Sb2SeTe2 (Cm)

The starting structure is that of Sb2Te3 (R-3m), with 1/3 of the Te replaced by Se in one ordered arrangement.

How was it computed?
The geometry is from PBE (VASP, 370 eV cutoff) under symmetry constraints. Single-point runs followed with the hybrid HSE06@PBE (GPAW).

Computing times, on virtual CPUs of a shared server
Method | k-points | One run
PBE (VASP) | 6×4×6 | not given
HSE06@PBE (GPAW) | 3×2×3 | 4.4 min on 4 CPUs
HSE06 (VASP) | 3×2×3 | not given
One run is the wall time to compute the 10-atom cell from scratch, at fixed geometry with those k-points, plus any analysis of its bands, orbitals and charges, which differs between methods.

Spin-orbit coupling is left out of the properties listed below, though the crystal holds Sb and Te.

Where are the atoms?
data_Sb2SeTe2
_symmetry_space_group_name_H-M 'Cm'
_symmetry_Int_Tables_number 8
_cell_length_a 21.234
_cell_length_b 4.241
_cell_length_c 7.324
_cell_angle_alpha 90
_cell_angle_beta 96.63
_cell_angle_gamma 90
loop_
_atom_site_label
_atom_site_fract_x
_atom_site_fract_y
_atom_site_fract_z
Se1 0.8407 0 0.6165
Se2 0.9974 0 0.9983
Sb1 0.0916 0 0.7032
Sb2 0.4111 0 0.8081
Sb3 0.5883 0 0.1855
Sb4 0.9038 0 0.304
Te1 0.6768 0 0.891
Te2 0.3213 0 0.108
Te3 0.1693 0 0.3866
Te4 0.4996 0 0.4987

What does the calculation predict?
Property | Method and value
Band gap (eV) | PBE gives 0.20, HSE06@PBE gives 0.31
Formation energy (eV/atom) | PBE gives −0.167
Volume per atom (Å³) | PBE gives 32.76

The PBE gap is so narrow that the bands may be crossed or inverted.

What has been measured?
A sample of this composition has been made, with a cell that fits R-3m (Das et al., 2016).

What is known of its stability?
At 0 K, PBE finds no imaginary vibration at the zone centre, though the machine-learned potential PET-MAD-S 1.6+D3(BJ) finds it unstable, with imaginary vibration in a supercell of 80 atoms (down to 30i cm⁻¹).